Relaxed structures: Ba2Ti2O5

In Ba2Ti2O5, a fraction x of the Ba atoms was replaced by Eu. Every composition used one cell of 18 atoms with 4 of these sites, and the atoms and the lattice relaxed.

Ba2Ti2O5 (P4/mmm), relaxed in PBEsol:
{"group": "P4/mmm", "cell": {"a": 3.953, "c": 8.052}, "sites": [["Ba", "1c", 0.5, 0.5, 0], ["Ba", "1d", 0.5, 0.5, 0.5], ["O", "1a", 0, 0, 0], ["O", "4i", 0, 0.5, 0.2582], ["Ti", "2g", 0, 0, 0.2411]]}

Ba3EuTi4O10 (I4/mmm), spin-polarized, relaxed in r2SCAN:
{"group": "I4/mmm", "cell": {"a": 5.587, "c": 16.266}, "sites": [["Ba", "2b", 0, 0, 0.5], ["Ba", "4e", 0, 0, 0.2502], ["Eu", "2a", 0, 0, 0], ["O", "4c", 0, 0.5, 0], ["O", "16m", 0.2476, 0.2476, 0.1261], ["Ti", "8g", 0, 0.5, 0.1189]]}

BaEuTi2O5 (I4mm), spin-polarized, relaxed in r2SCAN:
{"group": "I4mm", "cell": {"a": 5.586, "c": 15.628}, "sites": [["Ba", "2a", 0, 0, 0.4989], ["Ba", "2a", 0, 0, 0.7498], ["Eu", "2a", 0, 0, 0.0073], ["Eu", "2a", 0, 0, 0.2508], ["O", "4b", 0, 0.5, 0.4996], ["O", "8c", 0.2428, 0.2428, 0.1314], ["O", "8c", 0.2469, 0.2469, 0.3671], ["Ti", "4b", 0, 0.5, 0.1253], ["Ti", "4b", 0, 0.5, 0.3747]]}

BaEu3Ti4O10 (I4/mmm), spin-polarized, relaxed in r2SCAN:
{"group": "I4/mmm", "cell": {"a": 5.552, "c": 15.524}, "sites": [["Ba", "2b", 0, 0, 0.5], ["Eu", "2a", 0, 0, 0], ["Eu", "4e", 0, 0, 0.2446], ["O", "4d", 0, 0.5, 0.25], ["O", "16m", 0.245, 0.245, 0.1207], ["Ti", "8g", 0, 0.5, 0.1255]]}

Eu2Ti2O5 (P4/mmm), spin-polarized, relaxed in PBEsol:
{"group": "P4/mmm", "cell": {"a": 3.901, "c": 7.322}, "sites": [["Eu", "1c", 0.5, 0.5, 0], ["Eu", "1d", 0.5, 0.5, 0.5], ["O", "1a", 0, 0, 0], ["O", "4i", 0, 0.5, 0.2742], ["Ti", "2g", 0, 0, 0.2649]]}

Eu2Ti2O5 (P4/mmm), spin-polarized, relaxed in r2SCAN:
{"group": "P4/mmm", "cell": {"a": 3.917, "c": 7.467}, "sites": [["Eu", "1c", 0.5, 0.5, 0], ["Eu", "1d", 0.5, 0.5, 0.5], ["O", "1a", 0, 0, 0], ["O", "4i", 0, 0.5, 0.2722], ["Ti", "2g", 0, 0, 0.2623]]}
